Relaxed structures: InGa2P3

One point defect at a time was put into InGa2P3: Ga vacancy; In vacancy; O interstitial. The perfect cell has 30 atoms. Its lattice was held, and the atoms relaxed.

A neutral Ga vacancy in InGa2P3 (I-4m2), 30-atom cell, relaxed in r2SCAN:
29
Lattice="7.9048 0 3.9524 -3.9524 0 7.9048 1.9762 -8.4477 5.9286" pbc="T T T"
P 0 -1.567 1.976
In 2.047 -0.056 1.986
P 2.005 -4.157 3.968
Ga 0.011 -2.901 3.954
P 3.945 -1.722 5.812
Ga 1.985 -5.525 5.914
P 0.005 -1.55 5.924
In 5.857 -0.056 5.919
In 2.06 -0.043 5.938
P 1.976 -4.216 7.905
P 5.914 -4.213 7.913
Ga 0.009 -2.837 7.93
Ga 3.944 -2.837 7.88
P -0.009 -6.871 9.863
P 3.954 -6.889 9.891
P 7.903 -6.889 9.871
Ga 5.929 -5.561 9.881
Ga 1.968 -5.525 9.895
P 3.947 -1.55 9.886
In 1.892 -0.043 9.872
P 0.008 -1.722 9.998
P 1.947 -4.157 11.842
P 5.943 -4.213 11.85
In 0 -8.425 11.857
Ga 3.941 -2.901 11.856
P 3.952 -6.851 13.833
Ga 1.958 -5.504 13.804
P 0.009 -6.871 13.851
Ga 5.947 -5.504 13.863

A neutral Ga vacancy in InGa2P3 (I-4m2), 30-atom cell, relaxed in PBEsol:
29
Lattice="7.883 0 3.9415 -3.9415 0 7.883 1.9707 -8.4112 5.9122" pbc="T T T"
P 0 -1.559 1.971
In 2.057 -0.063 1.986
P 2.078 -4.082 3.961
Ga 0.034 -2.892 3.952
P 3.941 -1.775 5.707
Ga 1.982 -5.492 5.885
P 0.012 -1.541 5.926
In 2.081 -0.057 5.924
In 5.826 -0.063 5.897
Ga 3.939 -2.819 7.828
P 1.971 -4.195 7.883
P 5.911 -4.193 7.886
Ga 0.003 -2.819 7.938
P 7.885 -6.861 9.837
P -0.013 -6.841 9.831
P 3.93 -1.541 9.84
In 1.86 -0.057 9.842
P 3.939 -6.861 9.87
Ga 1.96 -5.492 9.881
Ga 5.912 -5.539 9.854
P 0.001 -1.775 10.058
In 0 -8.384 11.824
P 5.914 -4.193 11.821
P 1.864 -4.082 11.805
Ga 3.908 -2.892 11.814
Ga 1.958 -5.47 13.746
P 0.013 -6.841 13.818
P 3.941 -6.828 13.795
Ga 5.925 -5.47 13.844

A neutral In vacancy in InGa2P3 (I-4m2), 30-atom cell, spin-polarized, relaxed in r2SCAN:
{"group": "I-4", "cell": {"a": 8.838, "c": 16.895}, "sites": [["Ga", "4f", 0, 0.5, 0.0812], ["Ga", "8g", 0.096, 0.2048, 0.5806], ["Ga", "8g", 0.0962, 0.2042, 0.9208], ["In", "8g", 0.1227, 0.1935, 0.2485], ["P", "2a", 0, 0, 0], ["P", "4e", 0, 0, 0.3413], ["P", "8g", 0.0835, 0.6659, 0.841], ["P", "8g", 0.0927, 0.7075, 0.1585], ["P", "8g", 0.1031, 0.7025, 0.4971]]}

A neutral O interstitial in InGa2P3 (I-4m2), 30-atom cell, relaxed in r2SCAN:
31
Lattice="7.9048 0 3.9524 -3.9524 0 7.9048 1.9762 -8.4477 5.9286" pbc="T T T"
In 1.97 -0.108 2.004
P 0.007 -1.667 2.215
P 2.003 -4.275 4.004
Ga 3.973 -2.918 3.981
Ga 0.006 -2.977 4.13
P 3.975 -1.593 5.926
In 5.977 -0.07 5.904
In 1.986 -0.046 5.94
Ga 1.991 -5.622 5.961
P 0.01 -1.612 6.041
P 2.003 -4.256 7.919
Ga 3.971 -2.931 7.873
P 5.923 -4.292 7.965
Ga 0.021 -2.929 7.984
P 3.932 -1.296 9.552
P 0.057 -6.868 9.815
P 3.958 -6.944 9.884
P 7.918 -6.931 9.872
Ga 2.023 -5.576 9.889
Ga 5.926 -5.633 9.929
P 0.042 -1.604 9.926
O 3.703 -1.761 11.061
In 0.096 -8.401 11.776
P 1.93 -4.319 11.919
P 5.965 -4.285 11.904
Ga 3.94 -3.132 12.247
P 3.92 -6.804 13.744
P -0.024 -6.986 13.865
Ga 1.9 -5.613 13.881
Ga 5.965 -5.595 13.875
In 3.861 -8.334 15.684

A neutral O interstitial in InGa2P3 (I-4m2), 30-atom cell, relaxed in PBEsol:
31
Lattice="7.883 0 3.9415 -3.9415 0 7.883 1.9707 -8.4112 5.9122" pbc="T T T"
In 1.965 -0.112 1.996
P 0.008 -1.661 2.213
P 2.002 -4.255 3.993
Ga 3.965 -2.901 3.972
Ga 0.008 -2.968 4.125
Ga 1.987 -5.6 5.944
P 3.967 -1.585 5.917
In 5.964 -0.074 5.88
In 1.983 -0.048 5.921
P 0.013 -1.602 6.028
P 5.908 -4.276 7.946
P 1.999 -4.24 7.897
Ga 3.962 -2.919 7.86
Ga 0.025 -2.916 7.966
P 3.915 -1.281 9.534
P 7.898 -6.905 9.84
P 0.057 -6.844 9.779
P 3.948 -6.92 9.853
Ga 2.018 -5.556 9.861
Ga 5.912 -5.615 9.902
P 0.047 -1.591 9.9
O 3.657 -1.734 11.05
In 0.099 -8.366 11.739
P 1.921 -4.305 11.884
P 5.954 -4.267 11.866
Ga 3.931 -3.127 12.217
P 3.91 -6.764 13.69
P -0.026 -6.964 13.825
Ga 1.887 -5.589 13.845
Ga 5.952 -5.57 13.837
In 3.844 -8.284 15.625
